Crystal record: Fe2CoNi3O8 (R-3m)

Fe2CoNi3O8 was derived from FeNi2O4 (Fd-3m) by replacing 25% of the Ni by Co in an ordered pattern.

Method
Structure relaxed by PBEsol in the program GPAW. Also run on that structure: rSCAN (VASP). Relaxed separately: the machine-learned potential PET-OMat-S.

Computing times, on virtual CPUs of a shared server
Method | k-points | One run
PBEsol (GPAW) | 7×7×7 | 6.6 min on 8 CPUs
rSCAN (VASP) | 7×7×7 | not given
PET-OMat-S | n/a | under 1 s on 1 CPU
One run is the wall time to compute the 14-atom cell from scratch, at fixed geometry with those k-points, plus any analysis of its bands, orbitals and charges, which differs between methods.

The density of states is a broadened average over interpolated bands, and can be 20% or more from the value at the Fermi level itself. The orbitals' densities at the program's own Fermi level add up to more than the PBEsol density of states. Two such values in three are over 10% too low, and some by half. PBEsol often misses the gap of magnetic compounds like this one. The spins were started parallel, and another order may lie lower.

Structure
data_Fe2CoNi3O8
_symmetry_space_group_name_H-M 'R-3m'
_symmetry_Int_Tables_number 166
_cell_length_a 5.727
_cell_length_b 5.727
_cell_length_c 14.118
_cell_angle_alpha 90
_cell_angle_beta 90
_cell_angle_gamma 120
loop_
_atom_site_label
_atom_site_fract_x
_atom_site_fract_y
_atom_site_fract_z
O1 0.1515 0.303 0.0841
O2 0 0 0.2407
Fe1 0 0 0.3715
Co1 0 0 0
Ni1 0 0.5 0.5

Properties
Property | Method and value
Spin moment per atom (μB) | rSCAN gives 1.07
Volume per atom (Å³) | PET-OMat-S gives 10.28
Bulk modulus (GPa) | PET-OMat-S gives 166
Density of states within 0.4 eV of E_F (states/eV per atom) | rSCAN gives 0.35

Local-orbital PBE in the program CP2K has no result, as it didn't converge within the allowed steps.

Stability
At 0 K, PET-OMat-S finds no imaginary vibration at the zone centre.